Relaxed structures: CoPdO3

In CoPdO3, every O atom was replaced by N, S or Se. Each began in the structure of CoPdO3, and the atoms and the lattice relaxed within its symmetry.

CoPdO3 (R3c), relaxed in PBEsol (VASP):
{"group": "R3c", "cell": {"a": 5.004, "c": 13.45}, "sites": [["Co", "6a", 0, 0, 0.1508], ["O", "18b", 0.014, 0.3773, 0.9162], ["Pd", "6a", 0, 0, 0.3505]]}

CoPdN3 (R3c), relaxed in PBEsol (VASP):
{"group": "R3c", "cell": {"a": 4.935, "c": 13.383}, "sites": [["Co", "6a", 0, 0, 0.3583], ["N", "18b", 0.0355, 0.342, 0.4143], ["Pd", "6a", 0, 0, 0.1487]]}

CoPdS3 (R3c), relaxed in PBEsol (VASP):
{"group": "R3c", "cell": {"a": 5.876, "c": 15.329}, "sites": [["Co", "6a", 0, 0, 0.348], ["Pd", "6a", 0, 0, 0.1492], ["S", "18b", 0.0423, 0.3507, 0.4176]]}

CoPdSe3 (R3c), relaxed in PBEsol (VASP):
{"group": "R3c", "cell": {"a": 6.222, "c": 15.978}, "sites": [["Co", "6a", 0, 0, 0.3487], ["Pd", "6a", 0, 0, 0.1481], ["Se", "18b", 0.0419, 0.351, 0.4177]]}

CoPdN3 (R3c), held on the lattice of CoPdO3, relaxed in r2SCAN (VASP):
{"group": "R3c", "cell": {"a": 5.025, "c": 13.558}, "sites": [["Co", "6a", 0, 0, 0.3592], ["N", "18b", 0.0349, 0.3401, 0.4136], ["Pd", "6a", 0, 0, 0.1499]]}

CoPdN3 (R3c), held on the lattice of CoPdO3, relaxed in PBEsol (VASP):
{"group": "R3c", "cell": {"a": 5.004, "c": 13.451}, "sites": [["Co", "6a", 0, 0, 0.3594], ["N", "18b", 0.0349, 0.3408, 0.4138], ["Pd", "6a", 0, 0, 0.1493]]}
